Relaxed structures: LaS2

In LaS2, one S atom in 16 (next to 5 La) was replaced by P or Sb. All runs used one cell of 24 atoms, in which the atoms and the lattice relaxed.

LaS2 (P21/c), relaxed in PBEsol (VASP):
{"group": "P2_1/c", "cell": {"a": 8.1, "b": 4.074, "c": 8.07, "beta": 90.13}, "sites": [["La", "4e", 0.2767, 0.214, 0.8699], ["S", "4e", 0.0018, 0.6559, 0.8935], ["S", "4e", 0.364, 0.7385, 0.6252]]}

P substituting for S (next to 5 La) in LaS2 (P21/c), 1 in 16, relaxed in PBEsol (VASP):
24
Lattice="-0.0189 8.1476 0.0084 -0.025 4.0654 -8.0474 -8.145 4.0927 -0.0205" pbc="T T T"
S -8.158 9.543 -7.215
S -0.044 9.536 -7.192
S -2.977 7.158 -7.053
La -5.882 7.245 -7.023
La -5.9 11.321 -7
S -2.987 11.25 -7.032
La -2.282 5.225 -5.071
La -2.326 9.296 -5.075
P -5.261 9.196 -5.025
S -5.208 13.281 -5.029
S -8.16 7.535 -4.899
S -0.052 7.52 -4.868
S -8.142 8.825 -3.191
S -0.029 8.804 -3.169
S -2.956 3.02 -3.04
La -5.878 7.017 -2.997
S -2.966 7.08 -3.015
La -5.911 11.092 -2.983
La -2.279 4.96 -1.051
S -5.173 5.066 -1.009
La -2.294 9.036 -1.05
S -5.189 9.131 -1.021
S -0.028 2.678 -0.844
S -0.041 6.76 -0.841

Sb substituting for S (next to 5 La) in LaS2 (P21/c), 1 in 16, spin-polarized, relaxed in PBEsol (VASP):
24
Lattice="-0.0141 8.2628 0.0092 -0.0128 4.1222 -8.1542 -8.1314 4.1455 -0.0098" pbc="T T T"
S -8.12 9.696 -7.302
S -0.04 9.659 -7.328
La -5.873 7.244 -7.195
S -2.948 7.284 -7.121
S -2.983 11.418 -7.106
La -5.937 11.57 -7.145
La -2.104 9.496 -5.164
La -2.275 5.335 -5.132
Sb -5.261 9.315 -5.083
S -5.209 13.48 -5.095
S -8.115 7.695 -4.956
S -8.136 11.759 -4.907
S -8.104 8.945 -3.211
S -0.024 8.916 -3.189
S -2.952 11.301 -3.076
La -5.918 7.021 -2.977
S -2.97 7.162 -3.038
La -5.906 11.324 -2.917
La -2.28 4.987 -1.083
La -2.284 9.122 -1.054
S -5.178 9.258 -1.057
S -5.169 5.125 -0.979
S -0.053 2.686 -0.866
S -0.076 6.828 -0.869
